Relaxed structures: GeSi15

One point defect at a time was put into GeSi15: Si vacancy (site 3 of 11); Si interstitial; He interstitial. The perfect cell has 32 atoms. Its lattice was held, and the atoms relaxed.

GeSi15 (Amm2), relaxed in r2SCAN (VASP):
{"group": "Amm2", "cell": {"a": 3.857, "b": 7.711, "c": 21.799}, "sites": [["Ge", "2a", 0, 0, 0.3749], ["Si", "2a", 0, 0, 0.1255], ["Si", "2a", 0, 0, 0.6244], ["Si", "2a", 0, 0, 0.8751], ["Si", "2b", 0.5, 0, 0.0633], ["Si", "2b", 0.5, 0, 0.3106], ["Si", "2b", 0.5, 0, 0.5622], ["Si", "2b", 0.5, 0, 0.8127], ["Si", "4d", 0, 0.2467, 0.9384], ["Si", "4d", 0, 0.2489, 0.6873], ["Si", "4e", 0.5, 0.2486, 0.7495], ["Si", "4e", 0.5, 0.2487, 0.0005]]}

A neutral Si vacancy (site 3 of 11) in GeSi15 (Amm2), 32-atom cell, relaxed in r2SCAN (VASP):
{"group": "Imm2", "cell": {"a": 7.711, "b": 7.714, "c": 21.799}, "sites": [["Ge", "2a", 0, 0, 0.6252], ["Ge", "2b", 0, 0.5, 0.6247], ["Si", "2a", 0, 0, 0.1249], ["Si", "2a", 0, 0, 0.3786], ["Si", "2a", 0, 0, 0.8717], ["Si", "2b", 0, 0.5, 0.125], ["Si", "2b", 0, 0.5, 0.3755], ["Si", "4c", 0.2451, 0, 0.061], ["Si", "4c", 0.2458, 0.5, 0.0612], ["Si", "4c", 0.2462, 0, 0.3161], ["Si", "4c", 0.2472, 0.5, 0.3119], ["Si", "4d", 0, 0.2484, 0.9333], ["Si", "4d", 0, 0.2488, 0.1878], ["Si", "4d", 0, 0.2513, 0.69], ["Si", "4d", 0, 0.2519, 0.4387], ["Si", "8e", 0.2452, 0.2505, 0.9981], ["Si", "8e", 0.2488, 0.2464, 0.2519]]}

A neutral Si vacancy (site 3 of 11) in GeSi15 (Amm2), 32-atom cell, relaxed in PBEsol (GPAW):
{"group": "Imm2", "cell": {"a": 7.715, "b": 7.718, "c": 21.803}, "sites": [["Ge", "2a", 0, 0, 0.6214], ["Ge", "2b", 0, 0.5, 0.6252], ["Si", "2a", 0, 0, 0.1282], ["Si", "2a", 0, 0, 0.3756], ["Si", "2b", 0, 0.5, 0.125], ["Si", "2b", 0, 0.5, 0.3772], ["Si", "2b", 0, 0.5, 0.8729], ["Si", "4c", 0.2346, 0, 0.8225], ["Si", "4c", 0.2403, 0.5, 0.0583], ["Si", "4c", 0.2433, 0, 0.0618], ["Si", "4c", 0.2489, 0, 0.3118], ["Si", "4d", 0, 0.233, 0.927], ["Si", "4d", 0, 0.2466, 0.6895], ["Si", "4d", 0, 0.2501, 0.4388], ["Si", "4d", 0, 0.2555, 0.1903], ["Si", "8e", 0.2404, 0.2456, 0.9964], ["Si", "8e", 0.2475, 0.2416, 0.7536]]}

A neutral Si interstitial in GeSi15 (Amm2), 32-atom cell, relaxed in r2SCAN (VASP):
33
Lattice="0 7.7114 0 7.714 0 0 -3.857 3.8557 -10.8997" pbc="T T T"
Si 1.928 5.765 -10.897
Si -1.928 9.682 -10.874
Si -1.928 5.791 -10.754
Si 1.928 7.724 -9.569
Si -1.928 3.841 -9.466
Si 1.928 3.841 -9.536
Si -1.928 7.77 -9.504
Si 0.018 3.851 -8.165
Si 3.839 3.851 -8.165
Si 0.015 7.724 -8.197
Si 3.841 7.724 -8.197
Si 0.023 5.796 -6.859
Si 3.834 5.796 -6.859
Si 0.024 9.63 -6.821
Si 3.833 9.63 -6.821
Si -1.928 5.73 -5.561
Si 1.928 5.81 -5.494
Si -1.928 9.601 -5.493
Si 1.928 9.635 -5.452
Si 1.928 3.881 -4.172
Si 5.785 7.614 -4.154
Si 5.785 3.839 -4.127
Si 1.928 7.712 -4.104
Ge 0.05 3.913 -2.719
Ge 3.807 3.913 -2.719
Si 0.023 7.701 -2.732
Si 3.834 7.701 -2.732
Si 5.785 1.798 -2.634
Si 0.097 1.915 -1.299
Si 3.76 1.915 -1.299
Si 0.01 5.845 -1.319
Si 3.847 5.845 -1.319
Si 5.785 5.799 -0.007

A neutral Si interstitial in GeSi15 (Amm2), 32-atom cell, relaxed in PBEsol (GPAW):
33
Lattice="0 7.7145 0 7.718 0 0 -3.859 3.8573 -10.9013" pbc="T T T"
Si 1.93 5.764 -10.895
Si -1.929 9.692 -10.876
Si -1.93 5.793 -10.732
Si 1.93 7.73 -9.572
Si -1.93 3.835 -9.452
Si 1.93 3.836 -9.532
Si -1.93 7.784 -9.501
Si 0.022 3.843 -8.158
Si 3.837 3.843 -8.158
Si 0.019 7.735 -8.198
Si 3.84 7.735 -8.198
Si 0.038 5.8 -6.873
Si 3.821 5.8 -6.873
Si 0.024 9.629 -6.809
Si 3.835 9.629 -6.809
Si -1.93 5.74 -5.605
Si 1.93 5.812 -5.486
Si -1.93 9.602 -5.474
Si 1.93 9.63 -5.447
Si 1.93 3.874 -4.177
Si 5.789 3.878 -4.153
Si 5.789 7.586 -4.164
Si 1.929 7.713 -4.098
Si 5.789 1.833 -2.692
Ge 0.048 3.911 -2.716
Ge 3.811 3.911 -2.716
Si 0.015 7.707 -2.735
Si 3.844 7.707 -2.735
Si 0.098 1.906 -1.289
Si 3.761 1.906 -1.289
Si 0.006 5.851 -1.316
Si 3.853 5.851 -1.316
Si 5.789 5.802 -0.006

A neutral He interstitial in GeSi15 (Amm2), 32-atom cell, relaxed in r2SCAN (VASP):
33
Lattice="0 7.7114 0 7.714 0 0 -3.857 3.8557 -10.8997" pbc="T T T"
Si -1.928 5.773 -10.852
Si 1.928 5.774 -10.88
Si -1.928 9.65 -10.885
Si 1.928 9.65 -10.897
Si -1.928 3.846 -9.504
Si 1.928 3.852 -9.522
Si -1.928 7.721 -9.531
Si 1.928 7.716 -9.548
Si 0.006 3.85 -8.163
Si 3.851 3.85 -8.163
Si 0.006 7.718 -8.187
Si 3.851 7.718 -8.187
Si 0.01 5.793 -6.832
Si 3.847 5.793 -6.832
Si 0.004 9.631 -6.814
Si 3.853 9.631 -6.814
Si -1.928 5.794 -5.498
Si 1.928 5.795 -5.465
Si -1.928 9.627 -5.47
Si 1.928 9.629 -5.453
Si 5.785 3.885 -4.154
Si 1.928 3.862 -4.131
Si 1.928 7.707 -4.084
Si 5.785 7.678 -4.109
He 5.785 1.939 -2.724
Ge 0.009 3.864 -2.726
Ge 3.848 3.864 -2.726
Si 0.007 7.705 -2.724
Si 3.85 7.705 -2.724
Si 0.031 1.902 -1.318
Si 3.826 1.902 -1.318
Si 0.006 5.81 -1.342
Si 3.851 5.81 -1.342

A neutral He interstitial in GeSi15 (Amm2), 32-atom cell, relaxed in PBEsol (GPAW):
33
Lattice="0 7.7145 0 7.718 0 0 -3.859 3.8573 -10.9013" pbc="T T T"
Si -1.93 5.773 -10.85
Si 1.93 5.774 -10.882
Si -1.929 9.655 -10.885
Si 1.93 9.655 -10.898
Si 1.93 7.719 -9.552
Si -1.93 3.846 -9.501
Si 1.93 3.853 -9.522
Si -1.93 7.725 -9.533
Si 0.007 3.851 -8.161
Si 3.852 3.851 -8.161
Si 0.006 7.722 -8.191
Si 3.853 7.722 -8.191
Si 0.011 5.797 -6.835
Si 3.848 5.797 -6.835
Si 0.004 9.633 -6.815
Si 3.855 9.633 -6.815
Si -1.93 5.798 -5.502
Si 1.93 5.8 -5.467
Si -1.929 9.629 -5.47
Si 1.929 9.631 -5.454
Si 5.789 3.886 -4.159
Si 1.93 3.864 -4.137
Si 1.93 7.71 -4.083
Si 5.789 7.681 -4.108
He 5.789 1.941 -2.725
Ge 0.008 3.866 -2.727
Ge 3.851 3.866 -2.727
Si 0.006 7.709 -2.724
Si 3.853 7.709 -2.724
Si 0.031 1.9 -1.316
Si 3.828 1.9 -1.316
Si 0.005 5.816 -1.341
Si 3.854 5.816 -1.341
